ScTiRh (P4/nmm)

ScTiRh was derived from ScTiCu (P4/nmm) by replacing Cu by Rh.

r2SCAN: meta-GGA DFT (our DFT code), gave the structure
HSE06: hybrid DFT (our DFT code), relaxed for itself

Computing times, on virtual CPUs of a shared AMD EPYC server
Method | k-points | One run
r2SCAN (our DFT code) | 12×12×3 | 38 s on 1 CPU
r2SCAN+SOC (our DFT code) | 12×12×3 | 85 s on 1 CPU
HSE06 (our DFT code) | 10×10×3 | 38 s on 4 CPUs
HISS (our DFT code) | 10×10×3 | 42 s on 4 CPUs
One run is the wall time to compute the 6-atom cell from scratch, at fixed geometry with those k-points, plus any analysis of its bands, orbitals and charges, which differs between methods.

The plasma energy is the unscreened one, from the bands' slopes on the Fermi surface, which was sampled on a fine grid of its own, and not on the k-mesh. It is not the plasmon's energy, which is shifted by transitions between bands. Among metals that have been measured, Drude fits to optical data mostly come within 10% of such values for simple and noble metals. They are up to about 40% lower for transition metals and their compounds, and lower still for strongly correlated ones. The mean over directions is a root mean square. The product ρλ of resistivity and mean free path follows from the Fermi surface alone, which was sampled on a fine grid of its own, and not on the k-mesh. It assumes one mean free path λ for all electrons, and gives neither ρ nor λ by itself. The smaller it is, the less resistivity a thin film's or wire's surfaces add. As a guide to real films it is rough: among metals that have been measured, fits to resistivity against thickness match it for some, and are larger for most, at times tenfold. The mean over directions is a harmonic one, and can be far from the value in any one direction: here the values in the basal plane and along c differ by a factor of up to 1.5. HSE06 tends to make a metal's bands too wide and its moments too large, so a GGA is often nearer to measurement.

Property | Method and value
Formation energy (eV/atom) | r2SCAN gives −0.650, HSE06 gives −0.755
Volume per atom (Å³) | r2SCAN gives 17.71, HSE06 gives 17.68
Drude plasma energy (mean over directions), in eV | r2SCAN gives 2.43
Resistivity times mean free path, ρλ (mean over directions), in 10⁻¹⁶ Ω m² | r2SCAN gives 18.7

It has no band gap in r2SCAN, and the states at the Fermi level are mainly Sc d and Ti d. It has none in HSE06 either.

At 0 K, PBEsol in our DFT code finds an imaginary vibration in a supercell of 192 atoms, which may only come from too few k-points, though PBEsol in the program VASP finds no imaginary vibration at the zone centre.

The crystal is tetragonal (P4/nmm). Its primitive cell in JSON:
{"lattice_angstrom": [[3.064, 0.0, 0.0], [0.0, 3.064, 0.0], [0.0, 0.0, 11.3199]], "species": ["Sc", "Sc", "Ti", "Ti", "Rh", "Rh"], "fractional": [[0.5, 0.0, 0.1312], [0.0, 0.5, 0.8688], [0.5, 0.0, 0.4213], [0.0, 0.5, 0.5787], [0.5, 0.0, 0.7165], [0.0, 0.5, 0.2835]]}